Relaxed structures: K3NaCr2O8

Biaxial strain was applied to K3NaCr2O8 in the (10-10) plane. Positive strain is tensile. The atoms and the rest of the lattice relaxed, so that the only stress is the imposed one.

K3NaCr2O8 (P-3m1), -2% biaxial strain in the (10-10) plane, relaxed in PBEsol (VASP):
{"group": "C2/m", "cell": {"a": 10.232, "b": 5.706, "c": 7.335, "beta": 90.82}, "sites": [["Cr", "4i", 0.1675, 0.5, 0.7213], ["K", "2c", 0, 0, 0.5], ["K", "4i", 0.1653, 0.5, 0.1573], ["Na", "2a", 0, 0, 0], ["O", "4i", 0.1585, 0.5, 0.5001], ["O", "4i", 0.1784, 0, 0.2071], ["O", "8j", 0.0946, 0.2658, 0.8048]]}

K3NaCr2O8 (P-3m1), -1% biaxial strain in the (10-10) plane, relaxed in PBEsol (VASP):
{"group": "C2/m", "cell": {"a": 10.154, "b": 5.764, "c": 7.41, "beta": 90.4}, "sites": [["Cr", "4i", 0.167, 0.5, 0.7224], ["K", "2c", 0, 0, 0.5], ["K", "4i", 0.1658, 0.5, 0.16], ["Na", "2a", 0, 0, 0], ["O", "4i", 0.1625, 0.5, 0.503], ["O", "4i", 0.1791, 0, 0.2029], ["O", "8j", 0.0921, 0.2677, 0.8029]]}

K3NaCr2O8 (P-3m1), +1% biaxial strain in the (10-10) plane, relaxed in PBEsol (VASP):
{"group": "C2/m", "cell": {"a": 10.014, "b": 5.881, "c": 7.56, "beta": 90.42}, "sites": [["Cr", "4i", 0.1659, 0.5, 0.2751], ["K", "2c", 0, 0, 0.5], ["K", "4i", 0.1683, 0.5, 0.8334], ["Na", "2a", 0, 0, 0], ["O", "4i", 0.1719, 0.5, 0.4904], ["O", "4i", 0.1816, 0, 0.8074], ["O", "8j", 0.0866, 0.2715, 0.2013]]}

K3NaCr2O8 (P-3m1), +2% biaxial strain in the (10-10) plane, relaxed in PBEsol (VASP):
{"group": "C2/m", "cell": {"a": 9.936, "b": 5.939, "c": 7.635, "beta": 90.93}, "sites": [["Cr", "4i", 0.1614, 0.5, 0.2714], ["K", "2c", 0, 0, 0.5], ["K", "4i", 0.1742, 0.5, 0.8251], ["Na", "2a", 0, 0, 0], ["O", "4i", 0.1883, 0.5, 0.4825], ["O", "4i", 0.1938, 0, 0.8326], ["O", "8j", 0.0754, 0.2731, 0.2115]]}

K3NaCr2O8 (P-3m1), +2% biaxial strain in the (10-10) plane, other dimensions held, relaxed in PBEsol (VASP):
{"group": "C2/m", "cell": {"a": 10.085, "b": 5.939, "c": 7.634, "beta": 90.0}, "sites": [["Cr", "4i", 0.1666, 0.5, 0.2733], ["K", "2c", 0, 0, 0.5], ["K", "4i", 0.1674, 0.5, 0.8298], ["Na", "2a", 0, 0, 0], ["O", "4i", 0.1693, 0.5, 0.4868], ["O", "4i", 0.1804, 0, 0.8051], ["O", "8j", 0.089, 0.2733, 0.1991]]}
